Crystal record: Cr2VC2 (Cmcm)

The starting structure is Materials Project mp-4253.

VASP relaxed the atoms and the lattice in PBE, with PBE PAW potentials (C, V_pv, Cr_pv), a 520 eV cutoff, Gaussian smearing of 0.1 eV and 10×10×4 k-points along the computed cell's own vectors. The spins are collinear and spin–orbit coupling is left out, so no moment has an orbital part. An atom's moment is the part within a sphere round it, so the atoms' moments needn't add up to the cell's.

Computing times, on virtual CPUs of a shared Intel Xeon server
Method | k-points | Work | Runs | Total CPU time
PBE (VASP) | 10×10×4 | 1 cell of 10 atoms, relaxed | 7 | 5.3 h
A total includes any relaxation, mostly from another method's geometry, and further runs for band edges, spin states, other properties or references, whose cells and meshes can differ.

The PBE formation energy is against the pure elements, each relaxed by the same method, and has no fitted corrections. In a test on known compounds, such values lay typically 0.05 eV per atom from measured enthalpies, and over 0.18 in one case of ten. It doesn't show whether the crystal is stable against other compounds.

Net spin moment of the 10-atom cell: PBE gives 0.00 μB
Formation energy: PBE gives −0.186 eV/atom
Volume: PBE gives 9.25 Å³ per atom

In PBE the state given has no atom with a moment of 0.1 μB or more, and no gap or one of under 0.1 eV. Its spins started with sizes of 2.5 μB on V and 3 μB on Cr. The crystal was first relaxed from a start with parallel spins, and two other patterns of signs were then tried at that geometry. Both ended with much the same moments as the first. An order that wasn't tried may lie lower. The relaxation kept the symmetry of the atoms and their starting spins. Any distortions of under 0.02 Å were then averaged out.

The crystal is orthorhombic, Cmcm (No. 63), with a = 2.843 Å, b = 9.170 Å, c = 7.094 Å. These and the sites are of the conventional cell, and the computed one has 10 atoms.

Element | Site | Position | Spin moment in PBE (μB)
C | 4c | 0, 0.7493, 1/4 | 0.00
C | 4b | 0, 1/2, 0 | 0.00
V | 4c | 0, 0.4041, 1/4 | 0.00
Cr | 8f | 0, 0.1405, 0.0724 | 0.00

The measured lattice constant a is 2.854 Å (Crystallography Open Database entry 1530865, 1967), while PBE gives 2.843 Å. The measured lattice constant b is 9.284 Å (Crystallography Open Database entry 1530865, 1967), while PBE gives 9.170 Å. The measured lattice constant c is 6.999 Å (Crystallography Open Database entry 1530865, 1967), while PBE gives 7.094 Å.